Relaxed structures: In2PAs

In In2PAs, a fraction x of the In atoms was replaced by Al. Every composition used one cell of 16 atoms with 8 of these sites, and the atoms and the lattice relaxed.

In2PAs (P1), relaxed in PBE (VASP):
16
Lattice="7.1218 2.1461 0.0004 0.0009 8.5816 -0.0002 -1.2939 4.2905 7.3312" pbc="T T T"
In 7.077 6.436 0.051
In 7.078 10.727 0.051
As 2.593 4.291 0.472
As 2.594 8.582 0.472
In 3.284 6.437 1.89
In 3.285 10.728 1.89
P 5.84 6.437 2.319
P 5.841 10.728 2.318
In -0.603 2.146 3.621
In -0.602 6.436 3.62
P 1.94 6.436 4.104
P 1.94 10.727 4.104
In 2.545 4.291 5.441
In 2.546 8.581 5.441
As 5.168 8.582 5.931
As 5.168 12.872 5.931

AlIn3P2As2 (P1), relaxed in r2SCAN (VASP):
16
Lattice="6.9006 2.0861 0.005 0.0007 8.3423 0.0001 -1.2492 4.1711 7.1046" pbc="T T T"
In 6.851 6.271 0.065
Al -0.006 8.329 0.064
As 2.537 4.269 0.524
As 2.422 8.241 0.504
Al 3.147 6.268 1.828
In 3.183 10.412 1.788
P 5.715 10.427 2.137
P 5.495 6.265 2.22
In -0.614 2.102 3.496
In -0.585 6.245 3.481
P 1.937 6.252 3.883
P 1.901 10.431 3.98
In 2.468 4.185 5.307
In 2.507 8.327 5.293
As 5.095 8.244 5.828
As 5.039 12.616 5.824

AlIn3P2As2 (P1), relaxed in PBE (VASP):
16
Lattice="6.9698 2.1075 0.0048 0.001 8.4269 -0.0002 -1.2617 4.2131 7.1767" pbc="T T T"
In 6.916 6.335 0.069
Al -0.01 8.413 0.071
As 2.563 4.315 0.53
As 2.446 8.322 0.509
In 3.216 10.518 1.806
Al 3.18 6.332 1.852
P 5.548 6.329 2.244
P 5.773 10.533 2.159
In -0.617 2.123 3.528
In -0.587 6.308 3.512
P 1.957 6.315 3.92
P 1.92 10.536 4.017
In 2.533 8.412 5.343
In 2.491 4.227 5.356
As 5.148 8.326 5.886
As 5.09 12.745 5.883

Al5In3P4As4 (P1), relaxed in PBE (VASP):
16
Lattice="6.782 2.0447 -0.0044 0.0036 8.1671 -0.0022 -1.2351 4.0811 6.9687" pbc="T T T"
In 6.713 6.146 0.025
Al 6.754 10.198 0.025
As 2.535 4.185 0.399
As 2.452 8.067 0.384
Al 3.13 6.122 1.809
In 3.129 10.208 1.784
P 5.479 6.032 2.244
P 5.68 10.303 2.16
Al -0.575 2.051 3.461
In -0.548 6.113 3.455
P 1.965 6.12 3.929
P 1.79 10.218 3.997
Al 2.423 4.081 5.167
Al 2.417 8.172 5.159
As 4.868 12.344 5.568
As 4.831 8.075 5.67

Al3InP2As2 (P1), relaxed in r2SCAN (VASP):
16
Lattice="6.6606 2.006 0.0007 0.0003 8.023 0.0006 -1.2103 4.012 6.8413" pbc="T T T"
Al 6.589 6.029 0.035
Al 6.632 10.017 0.023
As 2.347 4.107 0.374
As 2.406 7.93 0.378
Al 3.071 6.001 1.745
In 3.051 10.044 1.744
P 5.431 5.922 2.1
P 5.565 10.121 2.124
Al -0.567 2.018 3.399
In -0.541 5.999 3.399
P 1.963 6.014 3.865
P 1.759 10.04 3.932
Al 2.411 4.001 5.089
Al 2.375 8.039 5.097
As 4.819 12.03 5.539
As 4.771 8.027 5.638

Al3InP2As2 (P1), relaxed in PBE (VASP):
16
Lattice="6.7177 2.0231 0.0007 0.0003 8.0913 0.0003 -1.2206 4.0459 6.9001" pbc="T T T"
Al 6.639 6.081 0.039
Al 6.686 10.101 0.028
As 2.365 4.145 0.376
As 2.428 7.995 0.381
Al 3.102 6.051 1.766
In 3.079 10.131 1.759
P 5.478 5.97 2.121
P 5.614 10.209 2.143
Al -0.567 2.035 3.425
In -0.543 6.05 3.427
P 1.982 6.064 3.897
P 1.774 10.126 3.964
Al 2.43 4.035 5.128
Al 2.39 8.108 5.135
As 4.861 12.132 5.584
As 4.809 8.095 5.687

Al2PAs (P1), relaxed in r2SCAN (VASP):
16
Lattice="6.5328 1.9703 -0.0003 0 7.8811 0 -1.1881 3.9406 6.7224" pbc="T T T"
Al 6.495 5.911 0.043
Al 6.495 9.852 0.043
As 2.381 3.94 0.435
As 2.381 7.881 0.435
Al 3.009 5.91 1.733
Al 3.009 9.851 1.733
P 5.357 5.911 2.123
P 5.357 9.851 2.123
Al -0.557 1.97 3.319
Al -0.557 5.91 3.319
P 1.776 5.911 3.765
P 1.776 9.852 3.765
Al 2.335 3.941 4.988
Al 2.335 7.882 4.988
As 4.74 7.882 5.44
As 4.74 11.822 5.44

Al2PAs (started in P1), relaxed in PBE (VASP):
{"group": "Cm", "cell": {"a": 13.168, "b": 3.971, "c": 6.881, "beta": 100.03}, "sites": [["Al", "2a", 0.0026, 0, 0.9928], ["Al", "2a", 0.2459, 0, 0.7415], ["Al", "2a", 0.2541, 0.5, 0.2587], ["Al", "2a", 0.4975, 0, 0.5069], ["As", "2a", 0.0637, 0.5, 0.191], ["As", "2a", 0.3118, 0.5, 0.9352], ["P", "2a", 0.0612, 0, 0.6838], ["P", "2a", 0.3131, 0, 0.4402]]}
